Relaxed structures: Ag2Al2Se3Te

In Ag2Al2Se3Te, every Ag atom was replaced by Li, K or Au. Each began in the structure of Ag2Al2Se3Te, and the atoms and the lattice relaxed within its symmetry.

Li2Al2Se3Te (C2), relaxed in r2SCAN:
{"group": "C2", "cell": {"a": 12.422, "b": 5.949, "c": 6.068, "beta": 117.69}, "sites": [["Al", "4c", 0.1284, 0.5235, 0.388], ["Li", "4c", 0.1361, 0.9941, 0.8694], ["Se", "2b", 0, 0.746, 0.5], ["Se", "4c", 0.2495, 0.2687, 0.7196], ["Te", "2a", 0, 0.2756, 0]]}

Li2Al2Se3Te (C2), relaxed in PBEsol:
{"group": "C2", "cell": {"a": 12.341, "b": 5.911, "c": 6.044, "beta": 117.7}, "sites": [["Al", "4c", 0.1279, 0.5235, 0.3871], ["Li", "4c", 0.1373, 0.9934, 0.8701], ["Se", "2b", 0, 0.7508, 0.5], ["Se", "4c", 0.2494, 0.2691, 0.7225], ["Te", "2a", 0, 0.2714, 0]]}

K2Al2Se3Te (C2), relaxed in PBEsol:
{"group": "C2", "cell": {"a": 11.338, "b": 7.251, "c": 7.42, "beta": 128.16}, "sites": [["Al", "4c", 0.1318, 0.5196, 0.3913], ["K", "4c", 0.1386, 0.995, 0.8784], ["Se", "2b", 0, 0.6779, 0.5], ["Se", "4c", 0.2468, 0.7706, 0.3394], ["Te", "2a", 0, 0.346, 0]]}

Au2Al2Se3Te (C2), relaxed in r2SCAN:
{"group": "C2", "cell": {"a": 12.639, "b": 6.03, "c": 6.093, "beta": 117.6}, "sites": [["Al", "4c", 0.1358, 0.5018, 0.3844], ["Au", "4c", 0.1061, 0.0408, 0.756], ["Se", "2b", 0, 0.6958, 0.5], ["Se", "4c", 0.2341, 0.7801, 0.2652], ["Te", "2a", 0, 0.2529, 0]]}

Au2Al2Se3Te (C2), relaxed in PBEsol:
{"group": "C2", "cell": {"a": 12.482, "b": 5.985, "c": 5.985, "beta": 117.42}, "sites": [["Al", "4c", 0.1376, 0.5014, 0.3789], ["Au", "4c", 0.1109, 0.0356, 0.7501], ["Se", "2b", 0, 0.6957, 0.5], ["Se", "4c", 0.2306, 0.791, 0.2504], ["Te", "2a", 0, 0.2424, 0]]}

K2Al2Se3Te (C2), held on the lattice of Ag2Al2Se3Te, relaxed in r2SCAN:
{"group": "C2", "cell": {"a": 12.643, "b": 6.042, "c": 6.164, "beta": 117.66}, "sites": [["Al", "4c", 0.128, 0.5005, 0.3743], ["K", "4c", 0.17, 0.9928, 0.8198], ["Se", "2b", 0, 0.6533, 0.5], ["Se", "4c", 0.1995, 0.8445, 0.3138], ["Te", "2a", 0, 0.2653, 0]]}

K2Al2Se3Te (C2), held on the lattice of Ag2Al2Se3Te, relaxed in PBEsol:
{"group": "C2", "cell": {"a": 12.683, "b": 5.961, "c": 6.048, "beta": 117.19}, "sites": [["Al", "4c", 0.1277, 0.4962, 0.3722], ["K", "4c", 0.1706, 0.9965, 0.8136], ["Se", "2b", 0, 0.6555, 0.5], ["Se", "4c", 0.1962, 0.8512, 0.3121], ["Te", "2a", 0, 0.2509, 0]]}
